Relaxed structures: K3ZnH5

Biaxial strain was applied to K3ZnH5 in the (100) plane. Positive strain is tensile. The atoms and the rest of the lattice relaxed, so that the only stress is the imposed one.

K3ZnH5 (I4/mcm), -0.75% biaxial strain in the (100) plane, relaxed in PBEsol (GPAW):
{"group": "Ibam", "cell": {"a": 7.292, "b": 7.389, "c": 10.91}, "sites": [["H", "4c", 0, 0, 0], ["H", "16k", 0.1281, 0.3736, 0.3393], ["K", "4a", 0, 0, 0.25], ["K", "8j", 0.1782, 0.3211, 0], ["Zn", "4b", 0, 0.5, 0.25]]}

K3ZnH5 (I4/mcm), +0.75% biaxial strain in the (100) plane, relaxed in PBEsol (GPAW):
{"group": "Ibam", "cell": {"a": 7.308, "b": 7.402, "c": 11.075}, "sites": [["H", "4c", 0, 0, 0], ["H", "16k", 0.1277, 0.3739, 0.1614], ["K", "4a", 0, 0, 0.25], ["K", "8j", 0.1778, 0.3214, 0.5], ["Zn", "4b", 0, 0.5, 0.25]]}

K3ZnH5 (I4/mcm), +1.5% biaxial strain in the (100) plane, relaxed in PBEsol (GPAW):
{"group": "Ibam", "cell": {"a": 7.27, "b": 7.458, "c": 11.157}, "sites": [["H", "4c", 0, 0, 0], ["H", "16k", 0.1284, 0.3749, 0.1617], ["K", "4a", 0, 0, 0.25], ["K", "8j", 0.1773, 0.3212, 0.5], ["Zn", "4b", 0, 0.5, 0.25]]}

K3ZnH5 (I4/mcm), +1.5% biaxial strain in the (100) plane, other dimensions held, relaxed in PBEsol (GPAW):
{"group": "Ibam", "cell": {"a": 7.347, "b": 7.458, "c": 11.157}, "sites": [["H", "4c", 0, 0, 0], ["H", "16k", 0.1271, 0.3748, 0.1617], ["K", "4a", 0, 0, 0.25], ["K", "8j", 0.1778, 0.3213, 0.5], ["Zn", "4b", 0, 0.5, 0.25]]}
